Relaxed structures: Sr3Cu2Zn2Sb4

In Sr3Cu2Zn2Sb4, one Cu atom in 8 was replaced by Mg, Cd or Au. All runs used one cell of 44 atoms, in which the atoms and the lattice relaxed.

Sr3Cu2Zn2Sb4 (P-3m1), relaxed in r2SCAN:
{"group": "P-3m1", "cell": {"a": 4.517, "c": 16.553}, "sites": [["Cu", "2d", "1/3", "2/3", 0.1357], ["Sb", "2d", "1/3", "2/3", 0.3941], ["Sb", "2d", "1/3", "2/3", 0.8662], ["Sr", "1a", 0, 0, 0], ["Sr", "2c", 0, 0, 0.2685], ["Zn", "2d", "1/3", "2/3", 0.5626]]}

Sr3Cu2Zn2Sb4 (P-3m1), relaxed in PBEsol:
{"group": "P-3m1", "cell": {"a": 4.478, "c": 16.241}, "sites": [["Cu", "2d", "1/3", "2/3", 0.8637], ["Sb", "2d", "1/3", "2/3", 0.1336], ["Sb", "2d", "1/3", "2/3", 0.6069], ["Sr", "1a", 0, 0, 0], ["Sr", "2c", 0, 0, 0.2686], ["Zn", "2d", "1/3", "2/3", 0.4367]]}

Sr3Cu2Zn2Sb4 (P-3m1), relaxed in r2SCAN+D3(BJ):
{"group": "P-3m1", "cell": {"a": 4.491, "c": 16.369}, "sites": [["Cu", "2d", "1/3", "2/3", 0.1357], ["Sb", "2d", "1/3", "2/3", 0.3935], ["Sb", "2d", "1/3", "2/3", 0.8664], ["Sr", "1a", 0, 0, 0], ["Sr", "2c", 0, 0, 0.2683], ["Zn", "2d", "1/3", "2/3", 0.5628]]}

Sr3Cu2Zn2Sb4 (P-3m1), relaxed in HSE03:
{"group": "P-3m1", "cell": {"a": 4.539, "c": 16.596}, "sites": [["Cu", "2d", "1/3", "2/3", 0.1345], ["Sb", "2d", "1/3", "2/3", 0.3925], ["Sb", "2d", "1/3", "2/3", 0.8668], ["Sr", "1a", 0, 0, 0], ["Sr", "2c", 0, 0, 0.2662], ["Zn", "2d", "1/3", "2/3", 0.5623]]}

Sr3Cu2Zn2Sb4 (P-3m1), relaxed in HSE06:
{"group": "P-3m1", "cell": {"a": 4.528, "c": 16.627}, "sites": [["Cu", "2d", "1/3", "2/3", 0.134], ["Sb", "2d", "1/3", "2/3", 0.3922], ["Sb", "2d", "1/3", "2/3", 0.8669], ["Sr", "1a", 0, 0, 0], ["Sr", "2c", 0, 0, 0.265], ["Zn", "2d", "1/3", "2/3", 0.5621]]}

Mg substituting for Cu in Sr3Cu2Zn2Sb4 (P-3m1), 1 in 8, relaxed in r2SCAN:
{"group": "P3m1", "cell": {"a": 9.107, "c": 16.467}, "sites": [["Cu", "1c", "2/3", "1/3", 0.8626], ["Cu", "3d", 0.1665, 0.333, 0.8636], ["Cu", "3d", 0.5017, 0.0034, 0.1355], ["Mg", "1a", 0, 0, 0.1386], ["Sb", "1a", 0, 0, 0.3894], ["Sb", "1a", 0, 0, 0.8693], ["Sb", "1c", "2/3", "1/3", 0.1339], ["Sb", "1c", "2/3", "1/3", 0.6068], ["Sb", "3d", 0.0007, 0.5004, 0.8637], ["Sb", "3d", 0.0008, 0.5004, 0.3969], ["Sb", "3d", 0.1659, 0.3317, 0.6047], ["Sb", "3d", 0.1726, 0.3451, 0.1339], ["Sr", "1b", "1/3", "2/3", 0.2728], ["Sr", "1b", "1/3", "2/3", 0.7291], ["Sr", "1b", "1/3", "2/3", 0.9958], ["Sr", "3d", 0.3319, 0.166, 0.7308], ["Sr", "3d", 0.3422, 0.1711, 0.9959], ["Sr", "3d", 0.3451, 0.1725, 0.2732], ["Zn", "1a", 0, 0, 0.562], ["Zn", "1c", "2/3", "1/3", 0.4388], ["Zn", "3d", 0.1654, 0.3308, 0.4363], ["Zn", "3d", 0.5002, 0.0004, 0.5656]]}

Mg substituting for Cu in Sr3Cu2Zn2Sb4 (P-3m1), 1 in 8, relaxed in PBEsol:
{"group": "P3m1", "cell": {"a": 9.04, "c": 16.116}, "sites": [["Cu", "1c", "2/3", "1/3", 0.861], ["Cu", "3d", 0.1665, 0.333, 0.8627], ["Cu", "3d", 0.5018, 0.0035, 0.1363], ["Mg", "1a", 0, 0, 0.1411], ["Sb", "1a", 0, 0, 0.3859], ["Sb", "1a", 0, 0, 0.8706], ["Sb", "1c", "2/3", "1/3", 0.1332], ["Sb", "1c", "2/3", "1/3", 0.609], ["Sb", "3d", 0.0004, 0.5002, 0.3965], ["Sb", "3d", 0.0006, 0.5003, 0.8638], ["Sb", "3d", 0.1655, 0.3311, 0.6053], ["Sb", "3d", 0.1734, 0.3469, 0.1336], ["Sr", "1b", "1/3", "2/3", 0.2731], ["Sr", "1b", "1/3", "2/3", 0.7292], ["Sr", "1b", "1/3", "2/3", 0.9954], ["Sr", "3d", 0.3313, 0.1656, 0.7315], ["Sr", "3d", 0.3417, 0.1708, 0.9963], ["Sr", "3d", 0.3466, 0.1733, 0.2723], ["Zn", "1a", 0, 0, 0.562], ["Zn", "1c", "2/3", "1/3", 0.4383], ["Zn", "3d", 0.1649, 0.3298, 0.4346], ["Zn", "3d", 0.5004, 0.0008, 0.5674]]}

Mg substituting for Cu in Sr3Cu2Zn2Sb4 (P-3m1), 1 in 8, relaxed in r2SCAN+D3(BJ):
{"group": "P3m1", "cell": {"a": 9.056, "c": 16.278}, "sites": [["Cu", "1c", "2/3", "1/3", 0.8625], ["Cu", "3d", 0.1665, 0.333, 0.8637], ["Cu", "3d", 0.5017, 0.0033, 0.1355], ["Mg", "1a", 0, 0, 0.1393], ["Sb", "1a", 0, 0, 0.3883], ["Sb", "1a", 0, 0, 0.8696], ["Sb", "1c", "2/3", "1/3", 0.1336], ["Sb", "1c", "2/3", "1/3", 0.6077], ["Sb", "3d", 0.0007, 0.5004, 0.8639], ["Sb", "3d", 0.0008, 0.5004, 0.3964], ["Sb", "3d", 0.1658, 0.3315, 0.6052], ["Sb", "3d", 0.1725, 0.345, 0.1337], ["Sr", "1b", "1/3", "2/3", 0.2726], ["Sr", "1b", "1/3", "2/3", 0.7292], ["Sr", "1b", "1/3", "2/3", 0.9959], ["Sr", "3d", 0.3317, 0.1658, 0.7311], ["Sr", "3d", 0.3418, 0.1709, 0.9961], ["Sr", "3d", 0.3453, 0.1726, 0.2728], ["Zn", "1a", 0, 0, 0.5618], ["Zn", "1c", "2/3", "1/3", 0.4386], ["Zn", "3d", 0.1653, 0.3307, 0.4358], ["Zn", "3d", 0.5002, 0.0004, 0.5661]]}

Mg substituting for Cu in Sr3Cu2Zn2Sb4 (P-3m1), 1 in 8, relaxed in HSE06:
{"group": "P3m1", "cell": {"a": 9.144, "c": 16.496}, "sites": [["Cu", "1c", "2/3", "1/3", 0.8636], ["Cu", "3d", 0.1666, 0.3331, 0.8644], ["Cu", "3d", 0.5016, 0.0033, 0.1351], ["Mg", "1a", 0, 0, 0.1348], ["Sb", "1a", 0, 0, 0.3891], ["Sb", "1a", 0, 0, 0.8695], ["Sb", "1c", "2/3", "1/3", 0.134], ["Sb", "1c", "2/3", "1/3", 0.6076], ["Sb", "3d", 0.0008, 0.5004, 0.8642], ["Sb", "3d", 0.0009, 0.5005, 0.3956], ["Sb", "3d", 0.1661, 0.3323, 0.6059], ["Sb", "3d", 0.1724, 0.3448, 0.1339], ["Sr", "1b", "1/3", "2/3", 0.2721], ["Sr", "1b", "1/3", "2/3", 0.7303], ["Sr", "1b", "1/3", "2/3", 0.9961], ["Sr", "3d", 0.3321, 0.166, 0.7316], ["Sr", "3d", 0.3424, 0.1712, 0.9959], ["Sr", "3d", 0.3438, 0.1719, 0.2722], ["Zn", "1a", 0, 0, 0.5622], ["Zn", "1c", "2/3", "1/3", 0.4388], ["Zn", "3d", 0.1657, 0.3313, 0.4369], ["Zn", "3d", 0.5, 0.0001, 0.5649]]}

Cd substituting for Cu in Sr3Cu2Zn2Sb4 (P-3m1), 1 in 8, relaxed in r2SCAN:
{"group": "P3m1", "cell": {"a": 9.105, "c": 16.484}, "sites": [["Cd", "1a", 0, 0, 0.1361], ["Cu", "1c", "2/3", "1/3", 0.8629], ["Cu", "3d", 0.1665, 0.3329, 0.8634], ["Cu", "3d", 0.5023, 0.0046, 0.1357], ["Sb", "1a", 0, 0, 0.3911], ["Sb", "1a", 0, 0, 0.8685], ["Sb", "1c", "2/3", "1/3", 0.134], ["Sb", "1c", "2/3", "1/3", 0.6072], ["Sb", "3d", 0, 0.5, 0.8639], ["Sb", "3d", 0.1658, 0.3316, 0.6048], ["Sb", "3d", 0.1756, 0.3513, 0.134], ["Sb", "3d", 0.5004, 0.0007, 0.3967], ["Sr", "1b", "1/3", "2/3", 0.2755], ["Sr", "1b", "1/3", "2/3", 0.7292], ["Sr", "1b", "1/3", "2/3", 0.9936], ["Sr", "3d", 0.3321, 0.1661, 0.7308], ["Sr", "3d", 0.3397, 0.1698, 0.9966], ["Sr", "3d", 0.341, 0.1705, 0.2722], ["Zn", "1a", 0, 0, 0.562], ["Zn", "1c", "2/3", "1/3", 0.4394], ["Zn", "3d", 0.1657, 0.3314, 0.4365], ["Zn", "3d", 0.5004, 0.0008, 0.5655]]}

Cd substituting for Cu in Sr3Cu2Zn2Sb4 (P-3m1), 1 in 8, relaxed in PBEsol:
{"group": "P3m1", "cell": {"a": 9.03, "c": 16.164}, "sites": [["Cd", "1a", 0, 0, 0.1381], ["Cu", "1c", "2/3", "1/3", 0.8616], ["Cu", "3d", 0.1665, 0.333, 0.8625], ["Cu", "3d", 0.5023, 0.0047, 0.1366], ["Sb", "1a", 0, 0, 0.389], ["Sb", "1a", 0, 0, 0.8694], ["Sb", "1c", "2/3", "1/3", 0.1335], ["Sb", "1c", "2/3", "1/3", 0.609], ["Sb", "3d", 0.0001, 0.5, 0.864], ["Sb", "3d", 0.1656, 0.3312, 0.6057], ["Sb", "3d", 0.1759, 0.3517, 0.1335], ["Sb", "3d", 0.5004, 0.0007, 0.3961], ["Sr", "1b", "1/3", "2/3", 0.275], ["Sr", "1b", "1/3", "2/3", 0.7295], ["Sr", "1b", "1/3", "2/3", 0.9933], ["Sr", "3d", 0.3317, 0.1659, 0.7314], ["Sr", "3d", 0.3393, 0.1697, 0.9968], ["Sr", "3d", 0.3417, 0.1709, 0.2714], ["Zn", "1a", 0, 0, 0.5623], ["Zn", "1c", "2/3", "1/3", 0.4387], ["Zn", "3d", 0.1655, 0.3311, 0.4352], ["Zn", "3d", 0.5004, 0.0009, 0.5669]]}

Cd substituting for Cu in Sr3Cu2Zn2Sb4 (P-3m1), 1 in 8, relaxed in r2SCAN+D3(BJ):
{"group": "P3m1", "cell": {"a": 9.054, "c": 16.294}, "sites": [["Cd", "1a", 0, 0, 0.1363], ["Cu", "1c", "2/3", "1/3", 0.8627], ["Cu", "3d", 0.1665, 0.333, 0.8634], ["Cu", "3d", 0.5023, 0.0046, 0.1357], ["Sb", "1a", 0, 0, 0.3902], ["Sb", "1a", 0, 0, 0.869], ["Sb", "1c", "2/3", "1/3", 0.1337], ["Sb", "1c", "2/3", "1/3", 0.6081], ["Sb", "3d", 0, 0.5, 0.8641], ["Sb", "3d", 0.1658, 0.3315, 0.6054], ["Sb", "3d", 0.1756, 0.3512, 0.1338], ["Sb", "3d", 0.5004, 0.0007, 0.3962], ["Sr", "1b", "1/3", "2/3", 0.2752], ["Sr", "1b", "1/3", "2/3", 0.7293], ["Sr", "1b", "1/3", "2/3", 0.9937], ["Sr", "3d", 0.3319, 0.1659, 0.731], ["Sr", "3d", 0.3396, 0.1698, 0.9968], ["Sr", "3d", 0.3411, 0.1705, 0.2718], ["Zn", "1a", 0, 0, 0.5621], ["Zn", "1c", "2/3", "1/3", 0.4391], ["Zn", "3d", 0.1657, 0.3313, 0.4361], ["Zn", "3d", 0.5004, 0.0008, 0.566]]}

Cd substituting for Cu in Sr3Cu2Zn2Sb4 (P-3m1), 1 in 8, relaxed in HSE06:
{"group": "P3m1", "cell": {"a": 9.127, "c": 16.585}, "sites": [["Cd", "1a", 0, 0, 0.1328], ["Cu", "1c", "2/3", "1/3", 0.8635], ["Cu", "3d", 0.1665, 0.333, 0.864], ["Cu", "3d", 0.5023, 0.0045, 0.1351], ["Sb", "1a", 0, 0, 0.3909], ["Sb", "1a", 0, 0, 0.868], ["Sb", "1c", "2/3", "1/3", 0.1339], ["Sb", "1c", "2/3", "1/3", 0.6082], ["Sb", "3d", 0.166, 0.332, 0.6061], ["Sb", "3d", 0.1749, 0.3498, 0.134], ["Sb", "3d", 0.5, 0.0001, 0.8642], ["Sb", "3d", 0.5004, 0.0008, 0.3955], ["Sr", "1b", "1/3", "2/3", 0.2743], ["Sr", "1b", "1/3", "2/3", 0.7306], ["Sr", "1b", "1/3", "2/3", 0.9941], ["Sr", "3d", 0.3324, 0.1662, 0.7318], ["Sr", "3d", 0.3398, 0.1699, 0.2712], ["Sr", "3d", 0.3398, 0.1699, 0.9963], ["Zn", "1a", 0, 0, 0.5616], ["Zn", "1c", "2/3", "1/3", 0.4402], ["Zn", "3d", 0.1658, 0.3316, 0.4377], ["Zn", "3d", 0.5003, 0.0006, 0.5645]]}

Au substituting for Cu in Sr3Cu2Zn2Sb4 (P-3m1), 1 in 8, relaxed in r2SCAN:
{"group": "P3m1", "cell": {"a": 9.064, "c": 16.542}, "sites": [["Au", "1a", 0, 0, 0.1356], ["Cu", "1c", "2/3", "1/3", 0.8643], ["Cu", "3d", 0.1666, 0.3333, 0.8638], ["Cu", "3d", 0.5012, 0.0024, 0.1358], ["Sb", "1a", 0, 0, 0.3942], ["Sb", "1a", 0, 0, 0.8662], ["Sb", "1c", "2/3", "1/3", 0.1338], ["Sb", "1c", "2/3", "1/3", 0.6067], ["Sb", "3d", 0.1666, 0.3332, 0.6058], ["Sb", "3d", 0.1735, 0.3469, 0.1337], ["Sb", "3d", 0.5004, 0.0007, 0.8657], ["Sb", "3d", 0.5007, 0.0015, 0.3946], ["Sr", "1b", "1/3", "2/3", 0.2725], ["Sr", "1b", "1/3", "2/3", 0.7312], ["Sr", "1b", "1/3", "2/3", 0.9962], ["Sr", "3d", 0.332, 0.166, 0.0004], ["Sr", "3d", 0.3323, 0.1661, 0.2679], ["Sr", "3d", 0.3332, 0.1666, 0.7314], ["Zn", "1a", 0, 0, 0.5627], ["Zn", "1c", "2/3", "1/3", 0.4387], ["Zn", "3d", 0.1667, 0.3334, 0.4372], ["Zn", "3d", 0.5002, 0.0003, 0.5631]]}

Au substituting for Cu in Sr3Cu2Zn2Sb4 (P-3m1), 1 in 8, relaxed in PBEsol:
{"group": "P3m1", "cell": {"a": 8.989, "c": 16.231}, "sites": [["Au", "1a", 0, 0, 0.1358], ["Cu", "1c", "2/3", "1/3", 0.8643], ["Cu", "3d", 0.1667, 0.3333, 0.8629], ["Cu", "3d", 0.5013, 0.0025, 0.1368], ["Sb", "1a", 0, 0, 0.3937], ["Sb", "1a", 0, 0, 0.8663], ["Sb", "1c", "2/3", "1/3", 0.1337], ["Sb", "1c", "2/3", "1/3", 0.607], ["Sb", "3d", 0.1668, 0.3336, 0.607], ["Sb", "3d", 0.1737, 0.3474, 0.1333], ["Sb", "3d", 0.5003, 0.0006, 0.866], ["Sb", "3d", 0.5004, 0.0007, 0.3935], ["Sr", "1b", "1/3", "2/3", 0.2722], ["Sr", "1b", "1/3", "2/3", 0.7315], ["Sr", "1b", "1/3", "2/3", 0.9959], ["Sr", "3d", 0.3321, 0.1661, 0.2679], ["Sr", "3d", 0.3321, 0.1661, 0.0005], ["Sr", "3d", 0.3336, 0.1668, 0.7314], ["Zn", "1a", 0, 0, 0.5638], ["Zn", "1c", "2/3", "1/3", 0.437], ["Zn", "3d", 0.0002, 0.5001, 0.5637], ["Zn", "3d", 0.167, 0.3339, 0.4365]]}

Au substituting for Cu in Sr3Cu2Zn2Sb4 (P-3m1), 1 in 8, relaxed in r2SCAN+D3(BJ):
{"group": "P3m1", "cell": {"a": 9.014, "c": 16.357}, "sites": [["Au", "1a", 0, 0, 0.1357], ["Cu", "1c", "2/3", "1/3", 0.8644], ["Cu", "3d", 0.1666, 0.3333, 0.8638], ["Cu", "3d", 0.5013, 0.0025, 0.1359], ["Sb", "1a", 0, 0, 0.3936], ["Sb", "1a", 0, 0, 0.8664], ["Sb", "1c", "2/3", "1/3", 0.1335], ["Sb", "1c", "2/3", "1/3", 0.6073], ["Sb", "3d", 0.1666, 0.3332, 0.6064], ["Sb", "3d", 0.1736, 0.3471, 0.1334], ["Sb", "3d", 0.5004, 0.0008, 0.8659], ["Sb", "3d", 0.5008, 0.0015, 0.394], ["Sr", "1b", "1/3", "2/3", 0.2724], ["Sr", "1b", "1/3", "2/3", 0.7314], ["Sr", "1b", "1/3", "2/3", 0.9961], ["Sr", "3d", 0.3321, 0.1661, 0.0004], ["Sr", "3d", 0.3324, 0.1662, 0.2677], ["Sr", "3d", 0.3332, 0.1666, 0.7316], ["Zn", "1a", 0, 0, 0.5629], ["Zn", "1c", "2/3", "1/3", 0.4384], ["Zn", "3d", 0.1667, 0.3335, 0.4369], ["Zn", "3d", 0.5002, 0.0003, 0.5633]]}

Au substituting for Cu in Sr3Cu2Zn2Sb4 (P-3m1), 1 in 8, relaxed in HSE03:
{"group": "P3m1", "cell": {"a": 9.116, "c": 16.559}, "sites": [["Au", "1a", 0, 0, 0.1349], ["Cu", "1c", "2/3", "1/3", 0.865], ["Cu", "3d", 0.1666, 0.3332, 0.8647], ["Cu", "3d", 0.5012, 0.0024, 0.135], ["Sb", "1a", 0, 0, 0.3931], ["Sb", "1a", 0, 0, 0.8663], ["Sb", "1c", "2/3", "1/3", 0.1333], ["Sb", "1c", "2/3", "1/3", 0.6077], ["Sb", "3d", 0.1666, 0.3333, 0.6071], ["Sb", "3d", 0.1727, 0.3453, 0.1333], ["Sb", "3d", 0.5003, 0.0005, 0.8662], ["Sb", "3d", 0.5006, 0.0011, 0.3933], ["Sr", "1b", "1/3", "2/3", 0.2707], ["Sr", "1b", "1/3", "2/3", 0.7326], ["Sr", "1b", "1/3", "2/3", 0.9966], ["Sr", "3d", 0.3323, 0.1661, 0.0003], ["Sr", "3d", 0.3324, 0.1662, 0.2667], ["Sr", "3d", 0.3333, 0.1666, 0.7327], ["Zn", "1a", 0, 0, 0.5626], ["Zn", "1c", "2/3", "1/3", 0.4384], ["Zn", "3d", 0.1667, 0.3335, 0.4375], ["Zn", "3d", 0.5001, 0.0002, 0.5628]]}
